Trigonal Ga3Al5N7As from first principles

Ga3Al5N7As was derived from In3Al5N7P (P3m1; itself made from AlN by substitution) by replacing In by Ga, then replacing P by As.

How was it computed?
VASP relaxed the cell in r2SCAN, with PBE PAW potentials (N, Al, Ga_d, As), a 520 eV cutoff, Gaussian smearing of 0.1 eV. A copy was also relaxed with PBEsol (VASP).

Computing times, on virtual CPUs of a shared AMD EPYC server
Method | k-points | One run
r2SCAN (VASP) | 12×12×2 | 3.5 min on 6 CPUs
PBEsol (VASP) | 12×12×2 | 3.5 min on 2 CPUs
HSE06 (VASP) | 12×12×2 | 84 min on 16 CPUs
One run is the wall time to compute the 16-atom cell from scratch, at fixed geometry with those k-points, plus any analysis of its bands, orbitals and charges, which differs between methods. HSE06 (VASP) takes its exact exchange from every second k-point along each axis.

An atom moved by 1.0 Å as the cell relaxed, so its bonds may not be those that it was built with. A machine-learned potential finds that this structure, once disturbed, distorts and gains at least 15 meV per atom. Optical values are for the mean permittivity over polarisations, from direct transitions, broadened by 0.1 eV or more, and lack excitons, local fields and phonons. They have a k-mesh of their own (16×16×4), which can leave them a few per cent off. Free electrons have Gaussian fillings of 0.2 eV here, and an assumed damping of 0.1 eV. In tests on transparent crystals, the index at 589 nm was typically 11% too high in PBEsol and 6% too high in r2SCAN. In tests on known metals, the reflectance of orange or red light was typically 5 points off, but up to 30 in coloured ones such as copper and gold.

What does the calculation predict?
Formation energy (eV/atom): r2SCAN gives −1.109, PBEsol gives −0.996
Volume per atom (Å³): r2SCAN gives 12.53, PBEsol gives 12.32
Reflectance at 589 nm (%): r2SCAN gives 8.2, PBEsol gives 13.6
Refractive index at 589 nm: r2SCAN gives 1.61, PBEsol gives 1.92

It has no band gap in r2SCAN. It has none in HSE06 either. OFR2 in the program VASP has no result, as its relaxation didn't settle in 14 steps.

What is known of its stability?
At 0 K, the machine-learned potential PET-OMat-S finds it unstable against strain.

Where are the atoms?
Trigonal, P3m1 (No. 156), with a = 3.103 Å, c = 24.044 Å
N 1b (1/3, 2/3, 0.2565), 1a (0, 0, 0.1536), 1b (1/3, 2/3, 0.4696), 1a (0, 0, 0.3666), 1b (1/3, 2/3, 0.6831), 1a (0, 0, 0.5798), 1a (0, 0, 0.7869)
Al 1b (1/3, 2/3, 0.1778), 1b (1/3, 2/3, 0.3910), 1b (1/3, 2/3, 0.6043), 1a (0, 0, 0.7081), 1b (1/3, 2/3, 0.8122)
As 1b (1/3, 2/3, 0.9175)
Ga 1a (0, 0, 0.2849), 1a (0, 0, 0.4981), 1a (0, 0, 0.0700)